Relaxed structures: CeCuZnP2

Superlattices of CeCuZnP2 and YCuZnP2 were built with (11-20) interfaces. Each has n planes of Ce and then n of Y, and n was varied. Each stands free: its atoms and lattice relaxed, so the two kinds of layer share one in-plane lattice. The two pure crystals are given unstrained, in the same structure.

YCuZnP2 (P3m1), relaxed in PBE (VASP):
{"group": "P3m1", "cell": {"a": 3.978, "c": 6.547}, "sites": [["Cu", "1a", 0, 0, 0.6419], ["P", "1a", 0, 0, 0.2542], ["P", "1b", "1/3", "2/3", 0.7443], ["Y", "1c", "2/3", "1/3", 0.9844], ["Zn", "1b", "1/3", "2/3", 0.3752]]}
